Relaxed structures: BiF3

Biaxial strain was applied to BiF3 in the (001) plane. Positive strain is tensile. The atoms and the rest of the lattice relaxed, so that the only stress is the imposed one.

BiF3 (Pnma), relaxed in PBE (VASP):
{"group": "Pnma", "cell": {"a": 6.549, "b": 7.106, "c": 5.1}, "sites": [["Bi", "4c", 0.1343, 0.75, 0.5262], ["F", "4c", 0.0438, 0.25, 0.8535], ["F", "8d", 0.1589, 0.0598, 0.3486]]}

BiF3 (Pnma), -1.5% biaxial strain in the (001) plane, relaxed in PBE (VASP):
{"group": "Pnma", "cell": {"a": 6.452, "b": 6.999, "c": 5.227}, "sites": [["Bi", "4c", 0.1382, 0.75, 0.5238], ["F", "4c", 0.0411, 0.25, 0.849], ["F", "8d", 0.1609, 0.0599, 0.3475]]}

BiF3 (Pnma), -3% biaxial strain in the (001) plane, relaxed in PBE (VASP):
{"group": "Pnma", "cell": {"a": 6.354, "b": 6.892, "c": 5.373}, "sites": [["Bi", "4c", 0.1417, 0.75, 0.5212], ["F", "4c", 0.0385, 0.25, 0.8428], ["F", "8d", 0.1625, 0.0604, 0.347]]}

BiF3 (Pnma), -4.5% biaxial strain in the (001) plane, relaxed in PBE (VASP):
{"group": "Pnma", "cell": {"a": 6.255, "b": 6.785, "c": 5.524}, "sites": [["Bi", "4c", 0.1455, 0.75, 0.519], ["F", "4c", 0.0353, 0.25, 0.8362], ["F", "8d", 0.1642, 0.0611, 0.3478]]}

BiF3 (Pnma), -4.5% biaxial strain in the (001) plane, other dimensions held, relaxed in PBE (VASP):
{"group": "Pnma", "cell": {"a": 6.255, "b": 6.785, "c": 5.098}, "sites": [["Bi", "4c", 0.1436, 0.75, 0.5287], ["F", "4c", 0.024, 0.25, 0.8728], ["F", "8d", 0.1712, 0.0603, 0.3522]]}
